In4NPSbAs (I-4)

This crystal was built from In4NPAs2 (I-4; itself made from InAs by substitution) by replacing 50% of the As by Sb in an ordered pattern.

We optimised the atoms and lattice with plane-wave r2SCAN in our DFT code, keeping the symmetry. For comparison we relaxed it with the hybrid HSE06 (VASP) and PBEsol (our DFT code).

Computing times, on virtual CPUs of a shared AMD EPYC server
Method | k-points | One run
r2SCAN (our DFT code) | 6×6×6 | 74 s on 1 CPU
r2SCAN (VASP) | 6×6×6 | not given
PBEsol (our DFT code) | 6×6×6 | 38 s on 1 CPU
r2SCAN+D4 (our DFT code) | 6×6×6 | 42 s on 1 CPU
r2SCAN50 (our DFT code) | 3×3×3 | 2.1 min on 1 CPU
HSE06 (VASP) | 3×3×3 | not given
One run is the wall time to compute the 8-atom cell from scratch, at fixed geometry with those k-points, plus any analysis of its bands, orbitals and charges, which differs between methods. Semilocal runs correct the energies, forces and stresses of r2SCAN50 (our DFT code) and HSE06 (VASP) for a coarse k-mesh, and a single run's time leaves them out.

Spin-orbit coupling is left out of the properties listed below, though the crystal holds Sb. The formation energy's elemental references include orthorhombic P. The hardness isn't simulated, but is estimated as 0.151 times the shear modulus, by Teter's empirical rule. In tests on known covalent crystals, that was typically within 20% of the measured hardness, and at times 50% off. It leaves out the hardening of real samples by alloying, dopants and other defects. The HSE06 k-mesh is coarse, which can put its gap about 0.1 eV off.

The crystal is tetragonal (I-4). Its primitive cell in extended XYZ format, in Å:
8
Lattice="-2.9617 2.9617 5.7511 2.9617 -2.9617 5.7511 2.9617 2.9617 -5.7511" pbc="T T T"
N 0 0 5.751
P 0 2.962 2.876
Sb 0 0 0
As 2.962 0 2.876
In 1.257 -1.191 7.115
In 1.705 4.153 1.364
In 1.771 1.705 -1.364
In 1.191 1.257 4.387

At 0 K, r2SCAN finds no imaginary vibration at the zone centre.

Property | r2SCAN | HSE06 | PBEsol
Band gap (eV) | 0.00 | 0.26 | 0.00
Formation energy (eV/atom) | −0.184 | −0.125 | −0.042
Volume per atom (Å³) | 25.22 | 24.97 | 24.87
Bulk modulus (GPa) | n/a | n/a | 67
Vickers hardness estimate (GPa) | n/a | n/a | 4.4
Shear modulus (GPa) | n/a | n/a | 29

It has no band gap in r2SCAN.